Relaxed structures: Si13C

One point defect at a time was put into Si13C: Si vacancy (site 3 of 7); C-on-Si antisite (site 3 of 7); Si interstitial. The perfect cell has 28 atoms. Its lattice was held, and the atoms relaxed.

A neutral Si vacancy (site 3 of 7) in Si13C (Imm2), 28-atom cell, spin-polarized, relaxed in r2SCAN:
27
Lattice="3.7361 0 -5.2779 3.7361 0 5.2779 -1.8681 -13.1585 -2.6389" pbc="T T T"
Si 1.884 -11.479 -6.665
Si 1.871 -9.506 -5.379
C 0.011 -12.894 -4.238
Si 3.722 -9.594 -3.965
Si 3.673 -1.841 -3.983
Si 3.68 -5.64 -3.879
Si 0.011 -11.647 -2.815
Si 3.733 -11.645 -2.782
Si 0.03 -7.602 -2.656
Si 3.704 -7.623 -2.656
Si 3.596 -3.676 -2.564
Si 3.705 -0.027 -2.401
Si 1.86 -11.464 -1.367
Si 5.599 -3.609 -1.373
Si 5.603 -7.523 -1.327
C 5.6 -0.017 -1.316
Si 1.868 -7.491 -1.24
Si 1.859 -3.396 -0.933
Si 5.603 -1.576 -0.194
Si 1.867 -9.497 -0.06
Si 5.602 -5.557 -0.04
Si 1.863 -5.518 0.088
Si 3.753 -9.567 1.311
Si 3.801 -1.826 1.301
Si 3.785 -5.624 1.396
Si 3.864 -3.665 2.712
Si 3.784 -0.021 2.884

A neutral Si vacancy (site 3 of 7) in Si13C (Imm2), 28-atom cell, spin-polarized, relaxed in PBEsol (doubtful):
27
Lattice="3.7221 0 -5.2586 3.7221 0 5.2586 -1.8611 -13.1388 -2.6293" pbc="T T T"
Si 1.886 -11.507 -6.681
Si 1.868 -9.531 -5.385
C 0.013 -12.962 -4.296
Si 3.782 -1.898 -4.077
Si 3.702 -9.592 -3.945
Si 3.648 -5.595 -3.808
Si 0.012 -11.721 -2.88
Si 3.715 -11.667 -2.8
Si 0.044 -7.602 -2.639
Si 3.676 -7.614 -2.633
Si 3.519 -3.613 -2.498
Si 3.711 -0.089 -2.425
Si 1.841 -11.462 -1.395
Si 5.579 -3.605 -1.374
C 5.576 -0.049 -1.355
Si 5.583 -7.517 -1.313
Si 1.86 -7.409 -1.187
Si 1.853 -3.137 -0.696
Si 5.58 -1.581 -0.181
Si 1.857 -9.477 -0.072
Si 5.582 -5.545 -0.03
Si 1.858 -5.394 0.15
Si 3.661 -1.877 1.187
Si 3.745 -9.582 1.303
Si 3.793 -5.58 1.448
Si 3.916 -3.598 2.758
Si 3.748 -0.069 2.837

A neutral C-on-Si antisite (site 3 of 7) in Si13C (Imm2), 28-atom cell, relaxed in r2SCAN:
28
Lattice="3.7361 0 -5.2779 3.7361 0 5.2779 -1.8681 -13.1585 -2.6389" pbc="T T T"
Si 1.85 -11.511 -6.551
Si 1.863 -9.499 -5.337
Si 3.969 -1.703 -4.138
Si 3.732 -9.574 -3.952
Si 3.723 -5.583 -3.948
Si 0 -11.759 -2.69
Si 3.733 -11.63 -2.73
Si 0.006 -7.624 -2.682
Si 3.73 -7.573 -2.686
Si 3.732 -3.576 -2.714
Si 3.815 -0.103 -2.318
Si 1.88 -11.474 -1.268
Si 5.601 -7.524 -1.325
Si 1.87 -7.429 -1.303
Si 5.603 -3.576 -1.339
C 5.6 -0.021 -1.268
Si 1.87 -3.266 -1.245
C 1.879 -0.293 -1.072
Si 1.873 -9.444 -0.051
Si 5.603 -5.549 -0.05
C 1.872 -1.592 -0.119
Si 5.606 -1.557 -0.098
Si 1.87 -5.389 -0.04
Si 3.508 -1.705 1.143
Si 3.739 -9.663 1.338
Si 3.749 -5.611 1.337
Si 3.741 -3.588 2.568
Si 3.648 -0.088 2.954

A neutral C-on-Si antisite (site 3 of 7) in Si13C (Imm2), 28-atom cell, relaxed in PBEsol:
28
Lattice="3.7221 0 -5.2586 3.7221 0 5.2586 -1.8611 -13.1388 -2.6293" pbc="T T T"
Si 1.841 -11.525 -6.519
Si 1.855 -9.497 -5.331
Si 3.968 -1.675 -4.136
Si 3.718 -9.576 -3.931
Si 3.709 -5.568 -3.926
Si 0.001 -11.771 -2.687
Si 3.718 -11.63 -2.723
Si 0.008 -7.625 -2.685
Si 3.714 -7.568 -2.687
Si 3.718 -3.548 -2.714
Si 3.788 -0.117 -2.271
Si 1.876 -11.485 -1.253
Si 5.581 -7.511 -1.315
Si 1.863 -7.407 -1.287
Si 5.582 -3.55 -1.33
C 5.578 -0.023 -1.271
Si 1.863 -3.234 -1.24
C 1.872 -0.309 -1.085
Si 1.867 -9.436 -0.064
Si 5.582 -5.529 -0.06
C 1.866 -1.572 -0.129
Si 5.585 -1.537 -0.086
Si 1.864 -5.356 -0.05
Si 3.481 -1.678 1.127
Si 3.725 -9.674 1.341
Si 3.735 -5.6 1.34
Si 3.728 -3.562 2.548
Si 3.647 -0.101 2.983

A neutral Si interstitial in Si13C (Imm2), 28-atom cell, relaxed in r2SCAN:
29
Lattice="3.7361 0 -5.2779 3.7361 0 5.2779 -1.8681 -13.1585 -2.6389" pbc="T T T"
Si 2.113 -11.399 -6.742
Si 1.991 -9.446 -5.415
Si 2.21 -12.933 -4.951
C 0.81 -12.467 -3.954
C 3.762 -13.143 -3.876
Si 3.78 -9.585 -3.92
Si 3.662 -5.661 -3.895
Si 3.356 -1.662 -3.649
Si 0.318 -11.232 -2.753
Si 3.853 -11.616 -2.686
Si 0.059 -7.462 -2.693
Si 3.73 -7.622 -2.637
Si 3.583 -3.731 -2.571
Si 1.608 -0.671 -1.68
Si 5.655 -7.473 -1.358
Si 1.867 -7.628 -1.286
Si 1.683 -3.883 -1.263
Si 5.545 -3.564 -1.322
Si 2.013 -11.408 -1.214
Si 5.588 -5.534 -0.055
Si 5.459 -1.533 -0.093
Si 1.947 -9.495 0.041
Si 1.785 -5.758 0.025
Si 1.5 -2.062 0.133
Si 3.5 -1.769 1.216
Si 3.878 -9.327 1.258
Si 3.705 -5.581 1.274
Si 3.652 -3.673 2.543
Si 3.317 -0.059 2.771

A neutral Si interstitial in Si13C (Imm2), 28-atom cell, relaxed in PBEsol:
29
Lattice="3.7221 0 -5.2586 3.7221 0 5.2586 -1.8611 -13.1388 -2.6293" pbc="T T T"
Si 2.115 -11.383 -6.719
Si 1.995 -9.43 -5.408
Si 2.217 -12.901 -4.928
C 3.759 -13.117 -3.854
C 0.793 -12.484 -3.929
Si 3.76 -9.582 -3.89
Si 3.645 -5.65 -3.868
Si 3.273 -1.637 -3.587
Si 3.843 -11.608 -2.667
Si 0.325 -11.226 -2.74
Si 0.073 -7.442 -2.698
Si 3.718 -7.615 -2.623
Si 3.58 -3.719 -2.554
Si 1.616 -0.738 -1.723
Si 5.648 -7.452 -1.359
Si 1.86 -7.627 -1.271
Si 5.553 -3.538 -1.332
Si 2.017 -11.403 -1.197
Si 1.678 -3.871 -1.247
Si 5.582 -5.508 -0.072
Si 5.427 -1.52 -0.101
Si 1.774 -5.755 0.029
Si 1.936 -9.491 0.053
Si 1.423 -2.061 0.159
Si 3.877 -9.316 1.25
Si 3.455 -1.746 1.178
Si 3.702 -5.557 1.256
Si 3.665 -3.639 2.507
Si 3.302 -0.066 2.763
